Relaxed structures: BaSe3

Biaxial strain was applied to BaSe3 in the (001) plane. Positive strain is tensile. The atoms and the rest of the lattice relaxed, so that the only stress is the imposed one.

BaSe3 (P-421m), relaxed in WC (GPAW):
{"group": "P-42_1m", "cell": {"a": 7.239, "c": 4.139}, "sites": [["Ba", "2a", 0, 0, 0], ["Se", "2c", 0, 0.5, 0.8371], ["Se", "4e", 0.1927, 0.3073, 0.5056]]}

BaSe3 (P-421m), relaxed in vdW-DF-cx (SIESTA):
{"group": "P-42_1m", "cell": {"a": 7.278, "c": 4.135}, "sites": [["Ba", "2a", 0, 0, 0], ["Se", "2c", 0, 0.5, 0.853], ["Se", "4e", 0.1958, 0.3042, 0.5066]]}

BaSe3 (P-421m), +0.75% biaxial strain in the (001) plane, relaxed in r2SCAN (VASP):
{"group": "P-42_1m", "cell": {"a": 7.41, "c": 4.26}, "sites": [["Ba", "2a", 0, 0, 0], ["Se", "2c", 0, 0.5, 0.8245], ["Se", "4e", 0.1899, 0.3101, 0.5167]]}

BaSe3 (P-421m), +0.75% biaxial strain in the (001) plane, relaxed in PBEsol (VASP):
{"group": "P-42_1m", "cell": {"a": 7.275, "c": 4.11}, "sites": [["Ba", "2a", 0, 0, 0], ["Se", "2c", 0, 0.5, 0.8397], ["Se", "4e", 0.1918, 0.3082, 0.5059]]}

BaSe3 (P-421m), +0.75% biaxial strain in the (001) plane, relaxed in vdW-DF-cx (SIESTA):
{"group": "P-42_1m", "cell": {"a": 7.331, "c": 4.11}, "sites": [["Ba", "2a", 0, 0, 0], ["Se", "2c", 0, 0.5, 0.854], ["Se", "4e", 0.1947, 0.3053, 0.5056]]}

BaSe3 (P-421m), +1.5% biaxial strain in the (001) plane, relaxed in r2SCAN (VASP):
{"group": "P-42_1m", "cell": {"a": 7.465, "c": 4.24}, "sites": [["Ba", "2a", 0, 0, 0], ["Se", "2c", 0, 0.5, 0.8246], ["Se", "4e", 0.1889, 0.3111, 0.516]]}

BaSe3 (P-421m), +1.5% biaxial strain in the (001) plane, relaxed in PBEsol (VASP):
{"group": "P-42_1m", "cell": {"a": 7.329, "c": 4.086}, "sites": [["Ba", "2a", 0, 0, 0], ["Se", "2c", 0, 0.5, 0.8412], ["Se", "4e", 0.1906, 0.3094, 0.505]]}

BaSe3 (P-421m), +1.5% biaxial strain in the (001) plane, relaxed in vdW-DF-cx (SIESTA):
{"group": "P-42_1m", "cell": {"a": 7.385, "c": 4.087}, "sites": [["Ba", "2a", 0, 0, 0], ["Se", "2c", 0, 0.5, 0.8547], ["Se", "4e", 0.1937, 0.3063, 0.5043]]}

BaSe3 (P-421m), +2.25% biaxial strain in the (001) plane, relaxed in r2SCAN (VASP):
{"group": "P-42_1m", "cell": {"a": 7.52, "c": 4.222}, "sites": [["Ba", "2a", 0, 0, 0], ["Se", "2c", 0, 0.5, 0.8249], ["Se", "4e", 0.1879, 0.3121, 0.5155]]}

BaSe3 (P-421m), +2.25% biaxial strain in the (001) plane, relaxed in PBEsol (VASP):
{"group": "P-42_1m", "cell": {"a": 7.383, "c": 4.064}, "sites": [["Ba", "2a", 0, 0, 0], ["Se", "2c", 0, 0.5, 0.843], ["Se", "4e", 0.1894, 0.3106, 0.5043]]}

BaSe3 (P-421m), +2.25% biaxial strain in the (001) plane, relaxed in WC (GPAW):
{"group": "P-42_1m", "cell": {"a": 7.401, "c": 4.067}, "sites": [["Ba", "2a", 0, 0, 0], ["Se", "2c", 0, 0.5, 0.842], ["Se", "4e", 0.189, 0.311, 0.5029]]}

BaSe3 (P-421m), +2.25% biaxial strain in the (001) plane, relaxed in vdW-DF-cx (SIESTA):
{"group": "P-42_1m", "cell": {"a": 7.44, "c": 4.065}, "sites": [["Ba", "2a", 0, 0, 0], ["Se", "2c", 0, 0.5, 0.8554], ["Se", "4e", 0.1928, 0.3072, 0.5031]]}

BaSe3 (P-421m), +2.25% biaxial strain in the (001) plane, other dimensions held, relaxed in r2SCAN (VASP):
{"group": "P-42_1m", "cell": {"a": 7.52, "c": 4.28}, "sites": [["Ba", "2a", 0, 0, 0], ["Se", "2c", 0, 0.5, 0.8222], ["Se", "4e", 0.1882, 0.3118, 0.5183]]}

BaSe3 (P-421m), +2.25% biaxial strain in the (001) plane, other dimensions held, relaxed in PBEsol (VASP):
{"group": "P-42_1m", "cell": {"a": 7.383, "c": 4.134}, "sites": [["Ba", "2a", 0, 0, 0], ["Se", "2c", 0, 0.5, 0.8345], ["Se", "4e", 0.1904, 0.3096, 0.5066]]}

BaSe3 (P-421m), +2.25% biaxial strain in the (001) plane, other dimensions held, relaxed in vdW-DF-cx (SIESTA):
{"group": "P-42_1m", "cell": {"a": 7.44, "c": 4.135}, "sites": [["Ba", "2a", 0, 0, 0], ["Se", "2c", 0, 0.5, 0.8461], ["Se", "4e", 0.1937, 0.3063, 0.5054]]}
